Monoclinic TaNb2AsP2 from first principles

The starting structure is that of NbP (I4_1md), with 1/3 of the Nb replaced by Ta and 1/3 of the P replaced by As in one ordered arrangement.

Structure relaxed by PBE in the program VASP. Relaxed separately: the machine-learned potential PET-OMat-S.

Computing times, on virtual CPUs of a shared server
Method | k-points | One run
PBE (VASP) | 8×8×3 | not given
r2SCAN (GPAW) | 8×8×3 | 6.5 min on 8 CPUs
r2SCANh (VASP) | 4×4×2 | not given
PET-OMat-S | n/a | under 1 s on 1 CPU
One run is the wall time to compute the 12-atom cell from scratch, at fixed geometry with those k-points, plus any analysis of its bands, orbitals and charges, which differs between methods.

The formation energy's elemental references include orthorhombic P.

data_TaNb2AsP2
_symmetry_space_group_name_H-M 'Cm'
_symmetry_Int_Tables_number 8
_cell_length_a 12.025
_cell_length_b 3.379
_cell_length_c 10.159
_cell_angle_alpha 90
_cell_angle_beta 106.32
_cell_angle_gamma 90
loop_
_atom_site_label
_atom_site_fract_x
_atom_site_fract_y
_atom_site_fract_z
P1 0.6665 0 0.7212
P2 0.9187 0 0.6402
P3 0.9184 0 0.3066
P4 0.6648 0 0.0551
As1 0.9152 0 0.971
As2 0.671 0 0.3914
Nb1 0.5019 0 0.8295
Nb2 0.2429 0 0.9142
Nb3 0.2536 0 0.5907
Nb4 0.5001 0 0.1691
Ta1 0.498 0 0.5017
Ta2 0.2532 0 0.244

Property | Method and value
Formation energy (eV/atom) | PBE gives −0.877, PET-OMat-S gives −0.843
Volume per atom (Å³) | PBE gives 16.51, PET-OMat-S gives 16.63
Bulk modulus (GPa) | PET-OMat-S gives 183

It has no band gap in PBE.

At 0 K, PET-OMat-S finds no imaginary vibration in a supercell of 48 atoms.